Relaxed structures: CaMnF6

In CaMnF6, one Ca atom in 4 was replaced by Cu or Sn. All runs used one cell of 32 atoms, in which the atoms and the lattice relaxed.

CaMnF6 (R-3), spin-polarized, relaxed in r2SCAN:
{"group": "R-3", "cell": {"a": 5.193, "c": 14.206}, "sites": [["Ca", "3a", 0, 0, 0], ["F", "18f", 0.0096, 0.7217, 0.5738], ["Mn", "3b", 0, 0, 0.5]]}

CaMnF6 (R-3), spin-polarized, relaxed in r2SCAN+rVV10:
{"group": "R-3", "cell": {"a": 5.041, "c": 14.226}, "sites": [["Ca", "3a", 0, 0, 0], ["F", "18f", 0.0108, 0.7145, 0.4261], ["Mn", "3b", 0, 0, 0.5]]}

Cu substituting for Ca in CaMnF6 (R-3), 1 in 4, spin-polarized, relaxed in r2SCAN:
{"group": "R-3", "cell": {"a": 10.202, "c": 13.979}, "sites": [["Ca", "9e", 0, 0.5, 0], ["Cu", "3a", 0, 0, 0], ["F", "18f", 0.0045, 0.6842, 0.7741], ["F", "18f", 0.0049, 0.859, 0.5754], ["F", "18f", 0.0319, 0.1947, 0.7524], ["F", "18f", 0.044, 0.8631, 0.9168], ["Mn", "3b", 0, 0, 0.5], ["Mn", "9d", 0, 0.5, 0.5]]}

Cu substituting for Ca in CaMnF6 (R-3), 1 in 4, spin-polarized, relaxed in PBEsol (doubtful):
{"group": "R-3", "cell": {"a": 10.43, "c": 13.828}, "sites": [["Ca", "9e", 0, 0.5, 0], ["Cu", "3a", 0, 0, 0], ["F", "18f", 0.0034, 0.6916, 0.7749], ["F", "18f", 0.0038, 0.1427, 0.4243], ["F", "18f", 0.0325, 0.2036, 0.7499], ["F", "18f", 0.0515, 0.8719, 0.9164], ["Mn", "3b", 0, 0, 0.5], ["Mn", "9d", 0, 0.5, 0.5]]}

Cu substituting for Ca in CaMnF6 (R-3), 1 in 4, spin-polarized, relaxed in r2SCAN+rVV10:
{"group": "R-3", "cell": {"a": 9.953, "c": 13.996}, "sites": [["Ca", "9e", 0, 0.5, 0], ["Cu", "3a", 0, 0, 0], ["F", "18f", 0.0038, 0.6603, 0.4392], ["F", "18f", 0.0127, 0.86, 0.5755], ["F", "18f", 0.0313, 0.1862, 0.7539], ["F", "18f", 0.0349, 0.8531, 0.9171], ["Mn", "3b", 0, 0, 0.5], ["Mn", "9d", 0, 0.5, 0.5]]}

Sn substituting for Ca in CaMnF6 (R-3), 1 in 4, spin-polarized, relaxed in r2SCAN:
{"group": "R-3", "cell": {"a": 10.479, "c": 14.208}, "sites": [["Ca", "9e", 0, 0.5, 0], ["F", "18f", 0.0067, 0.1437, 0.4261], ["F", "18f", 0.0134, 0.6521, 0.4311], ["F", "18f", 0.0229, 0.8581, 0.9198], ["F", "18f", 0.0247, 0.2006, 0.7557], ["Mn", "3b", 0, 0, 0.5], ["Mn", "9d", 0, 0.5, 0.5], ["Sn", "3a", 0, 0, 0]]}

Sn substituting for Ca in CaMnF6 (R-3), 1 in 4, spin-polarized, relaxed in PBEsol:
{"group": "R-3", "cell": {"a": 10.911, "c": 14.017}, "sites": [["Ca", "9e", 0, 0.5, 0], ["F", "18f", 0.015, 0.7116, 0.763], ["F", "18f", 0.0231, 0.2168, 0.7552], ["F", "18f", 0.0245, 0.1457, 0.4255], ["F", "18f", 0.0369, 0.8723, 0.9185], ["Mn", "3b", 0, 0, 0.5], ["Mn", "9d", 0, 0.5, 0.5], ["Sn", "3a", 0, 0, 0]]}

Sn substituting for Ca in CaMnF6 (R-3), 1 in 4, spin-polarized, relaxed in r2SCAN+rVV10:
{"group": "R-3", "cell": {"a": 10.124, "c": 14.291}, "sites": [["Ca", "9e", 0, 0.5, 0], ["F", "18f", 0.0021, 0.6516, 0.4312], ["F", "18f", 0.0045, 0.8573, 0.5737], ["F", "18f", 0.0126, 0.8466, 0.9203], ["F", "18f", 0.0252, 0.1894, 0.7564], ["Mn", "3b", 0, 0, 0.5], ["Mn", "9d", 0, 0.5, 0.5], ["Sn", "3a", 0, 0, 0]]}
